Relaxed structures: La8Ir3PdAu4

One point defect at a time was put into La8Ir3PdAu4: La vacancy (next to 3 Au, 2 Ir and 1 Pd); Ir vacancy; Pd-on-Au antisite (site 1 of 2). The perfect cell has 32 atoms. Its lattice was held, and the atoms relaxed.

La8Ir3PdAu4 (R-3m), relaxed in r2SCAN:
{"group": "R-3m", "cell": {"a": 8.502, "c": 21.571}, "sites": [["Au", "3a", 0, 0, 0], ["Au", "9e", 0, 0.5, 0], ["Ir", "9d", 0, 0.5, 0.5], ["La", "6c", 0, 0, 0.24], ["La", "18h", 0.0093, 0.5046, 0.7592], ["Pd", "3b", 0, 0, 0.5]]}

La8Ir3PdAu4 (R-3m), relaxed in PBEsol:
{"group": "R-3m", "cell": {"a": 8.383, "c": 21.251}, "sites": [["Au", "3a", 0, 0, 0], ["Au", "9e", 0, 0.5, 0], ["Ir", "9d", 0, 0.5, 0.5], ["La", "6c", 0, 0, 0.2407], ["La", "18h", 0.0083, 0.5041, 0.7584], ["Pd", "3b", 0, 0, 0.5]]}

La8Ir3PdAu4 (R-3m), relaxed in r2SCAN+SOC:
{"group": "R-3m", "cell": {"a": 8.502, "c": 21.5}, "sites": [["Au", "3a", 0, 0, 0], ["Au", "9e", 0, 0.5, 0], ["Ir", "9d", 0, 0.5, 0.5], ["La", "6c", 0, 0, 0.2404], ["La", "18h", 0.0096, 0.5048, 0.7587], ["Pd", "3b", 0, 0, 0.5]]}

A neutral La vacancy (next to 3 Au, 2 Ir and 1 Pd) in La8Ir3PdAu4 (R-3m), 32-atom cell, relaxed in r2SCAN:
31
Lattice="-4.2511 -7.3632 0 8.5022 0 0 -4.2511 -2.4544 14.3806" pbc="T T T"
La 4.269 -4.977 2.042
La -0.004 -4.907 2.031
La 6.445 -1.208 2.042
La 2.08 -1.201 2.069
Ir 2.119 -6.132 3.626
Ir -2.096 -6.1 3.682
Ir -0.016 -2.498 3.682
Pd 4.241 -2.449 3.727
La -4.255 -7.361 5.217
La 0.073 -7.244 5.343
La 2.06 -3.805 5.343
La -2.101 -3.696 5.311
Au 2.131 -1.23 7.171
Au 2.212 -8.034 7.599
Au 3.812 -5.262 7.599
Au 0.928 -5.445 8.172
La -2.016 -6.089 9.101
La 0.015 -2.573 9.101
La 4.29 -2.477 9.1
Pd -5.504 -6.64 10.031
Ir 0.195 -7.284 10.491
Ir 2.155 -3.889 10.491
Ir -2.098 -3.698 10.702
La -1.908 -8.716 12.155
La -6.427 -8.524 12.201
La 0.075 -4.952 12.205
La -4.334 -4.898 12.201
Au -2.119 -6.175 14.288
Au -4.207 -2.48 14.319
Au 0.037 -2.44 14.288
Au 2.124 -6.135 14.353

A neutral La vacancy (next to 3 Au, 2 Ir and 1 Pd) in La8Ir3PdAu4 (R-3m), 32-atom cell, relaxed in PBEsol:
31
Lattice="-4.1915 -7.26 0 8.3831 0 0 -4.1915 -2.42 14.1676" pbc="T T T"
La 4.212 -4.893 1.995
La 0 -4.84 1.973
La 2.054 -1.186 2.019
La 6.344 -1.201 1.995
Ir -2.063 -6.005 3.629
Ir 2.087 -6.045 3.562
Ir -0.022 -2.47 3.629
Pd 4.177 -2.411 3.685
La -4.197 -7.257 5.144
La 0.069 -7.137 5.28
La 2.023 -3.751 5.28
La -2.087 -3.635 5.278
Au 2.1 -1.212 7.056
Au 2.181 -7.902 7.484
Au 3.743 -5.198 7.484
Au 0.916 -5.369 8.095
La 4.239 -2.447 8.936
La -2.016 -6.012 8.953
La 0.007 -2.508 8.953
Pd -5.42 -6.551 9.892
Ir 0.199 -7.191 10.315
Ir 2.136 -3.836 10.315
Ir -2.066 -3.647 10.55
La -1.885 -8.592 11.969
La 0.086 -4.89 12.025
La -6.326 -8.42 12.05
La -4.255 -4.831 12.05
Au -2.073 -6.094 14.069
Au 2.095 -6.05 14.14
Au -4.157 -2.44 14.107
Au 0.049 -2.418 14.069

A neutral Ir vacancy in La8Ir3PdAu4 (R-3m), 32-atom cell, relaxed in r2SCAN:
{"group": "C2/m", "cell": {"a": 14.726, "b": 8.502, "c": 15.195, "beta": 108.85}, "sites": [["Au", "4i", 0.2464, 0, 0.2479], ["Au", "4i", 0.2472, 0, 0.748], ["Au", "8j", 0.0013, 0.2449, 0.2472], ["Ir", "2d", 0, 0.5, 0.5], ["Ir", "4e", 0.25, 0.25, 0], ["Ir", "4f", 0.25, 0.25, 0.5], ["La", "4i", 0.1297, 0.5, 0.3894], ["La", "4i", 0.1329, 0.5, 0.8865], ["La", "4i", 0.1341, 0, 0.389], ["La", "4i", 0.1347, 0, 0.8871], ["La", "8j", 0.1221, 0.2583, 0.6113], ["La", "8j", 0.1296, 0.2566, 0.1166], ["Pd", "2b", 0, 0.5, 0], ["Pd", "2c", 0, 0, 0.5]]}

A neutral Ir vacancy in La8Ir3PdAu4 (R-3m), 32-atom cell, relaxed in PBEsol:
{"group": "C2/m", "cell": {"a": 14.52, "b": 8.383, "c": 14.972, "beta": 108.86}, "sites": [["Au", "4i", 0.2463, 0.5, 0.748], ["Au", "4i", 0.2473, 0.5, 0.248], ["Au", "8j", 0.0011, 0.2549, 0.7474], ["Ir", "2a", 0, 0, 0], ["Ir", "4e", 0.25, 0.25, 0], ["Ir", "4f", 0.25, 0.25, 0.5], ["La", "4i", 0.1293, 0, 0.8884], ["La", "4i", 0.1321, 0, 0.3854], ["La", "4i", 0.1332, 0.5, 0.8882], ["La", "4i", 0.1342, 0.5, 0.3863], ["La", "8j", 0.1223, 0.2424, 0.1125], ["La", "8j", 0.1292, 0.2433, 0.6172], ["Pd", "2b", 0, 0.5, 0], ["Pd", "2c", 0, 0, 0.5]]}

A neutral Pd-on-Au antisite (site 1 of 2) in La8Ir3PdAu4 (R-3m), 32-atom cell, relaxed in r2SCAN:
{"group": "R-3m", "cell": {"a": 8.502, "c": 43.142}, "sites": [["Au", "3b", 0, 0, 0.5], ["Au", "9d", 0, 0.5, 0.5], ["Au", "9e", 0, 0.5, 0], ["Ir", "18h", 0.0006, 0.5003, 0.7499], ["La", "6c", 0, 0, 0.1201], ["La", "6c", 0, 0, 0.3803], ["La", "18h", 0.0074, 0.5037, 0.1198], ["La", "18h", 0.016, 0.508, 0.6217], ["Pd", "3a", 0, 0, 0], ["Pd", "6c", 0, 0, 0.2518]]}

A neutral Pd-on-Au antisite (site 1 of 2) in La8Ir3PdAu4 (R-3m), 32-atom cell, relaxed in PBEsol:
{"group": "R-3m", "cell": {"a": 8.383, "c": 42.503}, "sites": [["Au", "3b", 0, 0, 0.5], ["Au", "9d", 0, 0.5, 0.5], ["Au", "9e", 0, 0.5, 0], ["Ir", "18h", 0.0005, 0.5003, 0.7499], ["La", "6c", 0, 0, 0.1204], ["La", "6c", 0, 0, 0.3799], ["La", "18h", 0.0064, 0.5032, 0.1202], ["La", "18h", 0.0149, 0.5074, 0.622], ["Pd", "3a", 0, 0, 0], ["Pd", "6c", 0, 0, 0.2518]]}

A neutral Pd-on-Au antisite (site 1 of 2) in La8Ir3PdAu4 (R-3m), 32-atom cell, relaxed in r2SCAN+SOC:
{"group": "R-3m", "cell": {"a": 8.502, "c": 42.999}, "sites": [["Au", "3b", 0, 0, 0.5], ["Au", "9d", 0, 0.5, 0.5], ["Au", "9e", 0, 0.5, 0], ["Ir", "18h", 0.0006, 0.5003, 0.7499], ["La", "6c", 0, 0, 0.1202], ["La", "6c", 0, 0, 0.38], ["La", "18h", 0.0079, 0.504, 0.1201], ["La", "18h", 0.0153, 0.5077, 0.6218], ["Pd", "3a", 0, 0, 0], ["Pd", "6c", 0, 0, 0.2516]]}
